Sc3InB4 (Pmmm)

The starting structure is a calculated one from the Open Quantum Materials Database.

Method
Structure relaxed by r2SCAN in our DFT code. Relaxed separately: the hybrid HSE06 (our DFT code) and PBEsol (our DFT code).

Computing times, on virtual CPUs of a shared AMD EPYC server
Method | k-points | One run
r2SCAN (our DFT code) | 13×12×5 | 63 s on 1 CPU
PBEsol (our DFT code) | 13×12×5 | 45 s on 1 CPU
r2SCAN+SOC (our DFT code) | 13×12×5 | 69 s on 2 CPUs
OFR2 (VASP) | 13×12×5 | not given
HSE06 (our DFT code) | 11×10×4 | 56 s on 4 CPUs
One run is the wall time to compute the 8-atom cell from scratch, at fixed geometry with those k-points, plus any analysis of its bands, orbitals and charges, which differs between methods.

The resistivity is only the part that phonons cause in a perfect, ordered crystal, by the Boltzmann equation with harmonic phonons and no thermal expansion. In tests, half of 74 compounds measured 1.1 to 2 times r2SCAN's value, or 1.2 to 2.1 times PBEsol's, in part from their defects. A quarter measured more, carbides often several times as much, and a few about a third less than was computed. The mean over directions is the inverse of the mean conductivity, and is near a polycrystal's value. HSE06 tends to make a metal's bands too wide and its moments too large, so a GGA is often nearer to measurement.

Structure
The crystal is orthorhombic (Pmmm). Its primitive cell in extended XYZ format, in Å:
8
Lattice="3.1684 0 0 0 3.5699 0 0 0 9.1155" pbc="T T T"
B 0 1.785 1.746
B 0 1.785 7.37
B 1.584 1.785 0.916
B 1.584 1.785 8.199
Sc 0 0 0
Sc 1.584 0 2.675
Sc 1.584 0 6.44
In 0 1.785 4.558

Stability
At 0 K, r2SCAN finds no imaginary vibration in a supercell of 256 atoms.

Properties
Property | Method and value
Formation energy (eV/atom) | r2SCAN gives −0.751, HSE06 gives −0.733, PBEsol gives −0.728
Volume per atom (Å³) | r2SCAN gives 12.89, HSE06 gives 12.80, PBEsol gives 12.54
Resistivity from phonons at 300 K (mean over directions), in μΩ cm | r2SCAN gives 19.7, PBEsol gives 18.4
Bulk modulus (GPa) | HSE06 gives 135, PBEsol gives 136

It has no band gap in r2SCAN, and the states at the Fermi level are mainly Sc d. It has none in HSE06 either.